Relaxed structures: ZrNb5N6

Hydrostatic pressure was applied to ZrNb5N6. The atoms and the lattice relaxed at each pressure.

ZrNb5N6 (Cmmm), unstable to distortion according to a learned potential, relaxed in optB88-vdW (VASP):
{"group": "Cmmm", "cell": {"a": 4.458, "b": 13.489, "c": 4.493}, "sites": [["N", "2a", 0, 0, 0], ["N", "2c", 0, 0.5, 0.5], ["N", "4i", 0, 0.3363, 0], ["N", "4j", 0, 0.1648, 0.5], ["Nb", "2d", 0, 0, 0.5], ["Nb", "4i", 0, 0.1738, 0], ["Nb", "4j", 0, 0.3305, 0.5], ["Zr", "2b", 0, 0.5, 0]]}

ZrNb5N6 (Cmmm), at 3 GPa, relaxed in r2SCAN (VASP):
{"group": "Cmmm", "cell": {"a": 4.406, "b": 13.344, "c": 4.436}, "sites": [["N", "2a", 0, 0, 0], ["N", "2c", 0, 0.5, 0.5], ["N", "4i", 0, 0.336, 0], ["N", "4j", 0, 0.1638, 0.5], ["Nb", "2d", 0, 0, 0.5], ["Nb", "4i", 0, 0.1745, 0], ["Nb", "4j", 0, 0.329, 0.5], ["Zr", "2b", 0, 0.5, 0]]}

ZrNb5N6 (Cmmm), at 3 GPa, relaxed in PBE (Quantum ESPRESSO):
{"group": "Cmmm", "cell": {"a": 4.415, "b": 13.333, "c": 4.447}, "sites": [["N", "2a", 0, 0, 0], ["N", "2c", 0, 0.5, 0.5], ["N", "4i", 0, 0.3346, 0], ["N", "4j", 0, 0.1651, 0.5], ["Nb", "2d", 0, 0, 0.5], ["Nb", "4i", 0, 0.1722, 0], ["Nb", "4j", 0, 0.3306, 0.5], ["Zr", "2b", 0, 0.5, 0]]}

ZrNb5N6 (Cmmm), at 6 GPa, relaxed in r2SCAN (VASP):
{"group": "Cmmm", "cell": {"a": 4.394, "b": 13.295, "c": 4.423}, "sites": [["N", "2a", 0, 0, 0], ["N", "2c", 0, 0.5, 0.5], ["N", "4i", 0, 0.3358, 0], ["N", "4j", 0, 0.164, 0.5], ["Nb", "2d", 0, 0, 0.5], ["Nb", "4i", 0, 0.1741, 0], ["Nb", "4j", 0, 0.3293, 0.5], ["Zr", "2b", 0, 0.5, 0]]}

ZrNb5N6 (Cmmm), at 6 GPa, relaxed in PBE (Quantum ESPRESSO):
{"group": "Cmmm", "cell": {"a": 4.401, "b": 13.288, "c": 4.432}, "sites": [["N", "2a", 0, 0, 0], ["N", "2c", 0, 0.5, 0.5], ["N", "4i", 0, 0.3344, 0], ["N", "4j", 0, 0.1651, 0.5], ["Nb", "2d", 0, 0, 0.5], ["Nb", "4i", 0, 0.1719, 0], ["Nb", "4j", 0, 0.3307, 0.5], ["Zr", "2b", 0, 0.5, 0]]}

ZrNb5N6 (Cmmm), at 9 GPa, relaxed in r2SCAN (VASP):
{"group": "Cmmm", "cell": {"a": 4.382, "b": 13.252, "c": 4.41}, "sites": [["N", "2a", 0, 0, 0], ["N", "2c", 0, 0.5, 0.5], ["N", "4i", 0, 0.3356, 0], ["N", "4j", 0, 0.1641, 0.5], ["Nb", "2d", 0, 0, 0.5], ["Nb", "4i", 0, 0.1737, 0], ["Nb", "4j", 0, 0.3295, 0.5], ["Zr", "2b", 0, 0.5, 0]]}

ZrNb5N6 (Cmmm), at 9 GPa, relaxed in PBE (Quantum ESPRESSO):
{"group": "Cmmm", "cell": {"a": 4.389, "b": 13.244, "c": 4.419}, "sites": [["N", "2a", 0, 0, 0], ["N", "2c", 0, 0.5, 0.5], ["N", "4i", 0, 0.3343, 0], ["N", "4j", 0, 0.1652, 0.5], ["Nb", "2d", 0, 0, 0.5], ["Nb", "4i", 0, 0.1716, 0], ["Nb", "4j", 0, 0.3308, 0.5], ["Zr", "2b", 0, 0.5, 0]]}

ZrNb5N6 (Cmmm), at 12 GPa, relaxed in r2SCAN (VASP):
{"group": "Cmmm", "cell": {"a": 4.37, "b": 13.21, "c": 4.398}, "sites": [["N", "2a", 0, 0, 0], ["N", "2c", 0, 0.5, 0.5], ["N", "4i", 0, 0.3355, 0], ["N", "4j", 0, 0.1642, 0.5], ["Nb", "2d", 0, 0, 0.5], ["Nb", "4i", 0, 0.1733, 0], ["Nb", "4j", 0, 0.3297, 0.5], ["Zr", "2b", 0, 0.5, 0]]}

ZrNb5N6 (Cmmm), at 12 GPa, relaxed in PBE (Quantum ESPRESSO):
{"group": "Cmmm", "cell": {"a": 4.376, "b": 13.202, "c": 4.406}, "sites": [["N", "2a", 0, 0, 0], ["N", "2c", 0, 0.5, 0.5], ["N", "4i", 0, 0.3342, 0], ["N", "4j", 0, 0.1652, 0.5], ["Nb", "2d", 0, 0, 0.5], ["Nb", "4i", 0, 0.1712, 0], ["Nb", "4j", 0, 0.3309, 0.5], ["Zr", "2b", 0, 0.5, 0]]}

ZrNb5N6 (Cmmm), at 12 GPa, relaxed in optB88-vdW (VASP):
{"group": "Cmmm", "cell": {"a": 4.406, "b": 13.304, "c": 4.438}, "sites": [["N", "2a", 0, 0, 0], ["N", "2c", 0, 0.5, 0.5], ["N", "4i", 0, 0.3358, 0], ["N", "4j", 0, 0.165, 0.5], ["Nb", "2d", 0, 0, 0.5], ["Nb", "4i", 0, 0.1725, 0], ["Nb", "4j", 0, 0.3309, 0.5], ["Zr", "2b", 0, 0.5, 0]]}
